Relaxed structures: La2CoNiO6

In La2CoNiO6, one Ni atom in 4 was replaced by Mn or Sn. All runs used one cell of 40 atoms, in which the atoms and the lattice relaxed.

La2CoNiO6 (R-3), spin-polarized, relaxed in PBEsol:
{"group": "R-3", "cell": {"a": 5.428, "c": 12.928}, "sites": [["Co", "3b", 0, 0, 0.5], ["La", "6c", 0, 0, 0.2502], ["Ni", "3a", 0, 0, 0], ["O", "18f", 0.0055, 0.5587, 0.2496]]}

La2CoNiO6 (R-3), spin-polarized, relaxed in r2SCAN+rVV10:
{"group": "R-3", "cell": {"a": 5.458, "c": 13.056}, "sites": [["Co", "3b", 0, 0, 0.5], ["La", "6c", 0, 0, 0.2503], ["Ni", "3a", 0, 0, 0], ["O", "18f", 0.0107, 0.5595, 0.2491]]}

Mn substituting for Ni in La2CoNiO6 (R-3), 1 in 4, spin-polarized, relaxed in r2SCAN:
{"group": "R-3", "cell": {"a": 10.954, "c": 13.12}, "sites": [["Co", "3b", 0, 0, 0.5], ["Co", "9d", 0, 0.5, 0.5], ["La", "6c", 0, 0, 0.2546], ["La", "18f", 0.0035, 0.5021, 0.2488], ["Mn", "3a", 0, 0, 0], ["Ni", "9e", 0, 0.5, 0], ["O", "18f", 0.0061, 0.2799, 0.7516], ["O", "18f", 0.0067, 0.78, 0.751], ["O", "18f", 0.0535, 0.8897, 0.4176], ["O", "18f", 0.0539, 0.1637, 0.9173]]}

Mn substituting for Ni in La2CoNiO6 (R-3), 1 in 4, spin-polarized, relaxed in PBEsol:
{"group": "R-3", "cell": {"a": 10.849, "c": 12.936}, "sites": [["Co", "3b", 0, 0, 0.5], ["Co", "9d", 0, 0.5, 0.5], ["La", "6c", 0, 0, 0.254], ["La", "18f", 0.0014, 0.5008, 0.2488], ["Mn", "3a", 0, 0, 0], ["Ni", "9e", 0, 0.5, 0], ["O", "18f", 0.0017, 0.2791, 0.7518], ["O", "18f", 0.0037, 0.7799, 0.7496], ["O", "18f", 0.0534, 0.8893, 0.4176], ["O", "18f", 0.0574, 0.1656, 0.917]]}

Mn substituting for Ni in La2CoNiO6 (R-3), 1 in 4, spin-polarized, relaxed in r2SCAN+rVV10:
{"group": "R-3", "cell": {"a": 10.915, "c": 13.074}, "sites": [["Co", "3b", 0, 0, 0.5], ["Co", "9d", 0, 0.5, 0.5], ["La", "6c", 0, 0, 0.2544], ["La", "18f", 0.0036, 0.5022, 0.2489], ["Mn", "3a", 0, 0, 0], ["Ni", "9e", 0, 0.5, 0], ["O", "18f", 0.0062, 0.2791, 0.7513], ["O", "18f", 0.0063, 0.7791, 0.7512], ["O", "18f", 0.0544, 0.8905, 0.4177], ["O", "18f", 0.0547, 0.1639, 0.9172]]}

Sn substituting for Ni in La2CoNiO6 (R-3), 1 in 4, spin-polarized, relaxed in r2SCAN:
{"group": "R-3", "cell": {"a": 11.022, "c": 13.186}, "sites": [["Co", "3b", 0, 0, 0.5], ["Co", "9d", 0, 0.5, 0.5], ["La", "6c", 0, 0, 0.2556], ["La", "18f", 0.0129, 0.51, 0.2497], ["Ni", "9e", 0, 0.5, 0], ["O", "18f", 0.0019, 0.7805, 0.7565], ["O", "18f", 0.0135, 0.2854, 0.7449], ["O", "18f", 0.0456, 0.1705, 0.9135], ["O", "18f", 0.061, 0.8983, 0.4183], ["Sn", "3a", 0, 0, 0]]}

Sn substituting for Ni in La2CoNiO6 (R-3), 1 in 4, spin-polarized, relaxed in PBEsol:
{"group": "R-3", "cell": {"a": 10.955, "c": 13.037}, "sites": [["Co", "3b", 0, 0, 0.5], ["Co", "9d", 0, 0.5, 0.5], ["La", "6c", 0, 0, 0.2554], ["La", "18f", 0.0128, 0.5105, 0.25], ["Ni", "9e", 0, 0.5, 0], ["O", "18f", 0.0013, 0.2197, 0.2436], ["O", "18f", 0.0122, 0.2854, 0.7429], ["O", "18f", 0.0451, 0.172, 0.9133], ["O", "18f", 0.0619, 0.8979, 0.4181], ["Sn", "3a", 0, 0, 0]]}

Sn substituting for Ni in La2CoNiO6 (R-3), 1 in 4, spin-polarized, relaxed in r2SCAN+rVV10:
{"group": "R-3", "cell": {"a": 10.985, "c": 13.144}, "sites": [["Co", "3b", 0, 0, 0.5], ["Co", "9d", 0, 0.5, 0.5], ["La", "6c", 0, 0, 0.2558], ["La", "18f", 0.0134, 0.51, 0.2494], ["Ni", "9e", 0, 0.5, 0], ["O", "18f", 0.0016, 0.7795, 0.7568], ["O", "18f", 0.0135, 0.2845, 0.7448], ["O", "18f", 0.0461, 0.1707, 0.9134], ["O", "18f", 0.0622, 0.8989, 0.4182], ["Sn", "3a", 0, 0, 0]]}
